Relaxed structures: Li2Fe2PAs

One point defect at a time was put into Li2Fe2PAs: As vacancy; Fe-on-As antisite. The perfect cell has 24 atoms. Its lattice was held, and the atoms relaxed.

A neutral As vacancy in Li2Fe2PAs (P4mm), 24-atom cell, spin-polarized, relaxed in PBEsol (GPAW):
{"group": "I4mm", "cell": {"a": 7.404, "c": 11.973}, "sites": [["As", "2a", 0, 0, 0.6088], ["As", "4b", 0, 0.5, 0.1127], ["Fe", "8d", 0, 0.2315, 0.0009], ["Fe", "8d", 0, 0.2521, 0.4932], ["Li", "2a", 0, 0, 0.3208], ["Li", "2a", 0, 0, 0.8283], ["Li", "4b", 0, 0.5, 0.3315], ["Li", "8c", 0.2467, 0.2467, 0.6735], ["P", "8c", 0.2487, 0.2487, 0.3929]]}

A neutral Fe-on-As antisite in Li2Fe2PAs (P4mm), 24-atom cell, spin-polarized, relaxed in PBEsol (GPAW):
{"group": "I4mm", "cell": {"a": 7.404, "c": 11.973}, "sites": [["As", "2a", 0, 0, 0.6128], ["As", "4b", 0, 0.5, 0.1135], ["Fe", "2a", 0, 0, 0.1028], ["Fe", "8d", 0, 0.2494, 0.9953], ["Fe", "8d", 0, 0.2501, 0.4955], ["Li", "2a", 0, 0, 0.3319], ["Li", "2a", 0, 0, 0.8326], ["Li", "4b", 0, 0.5, 0.3303], ["Li", "8c", 0.2484, 0.2484, 0.673], ["P", "8c", 0.2471, 0.2471, 0.3943]]}
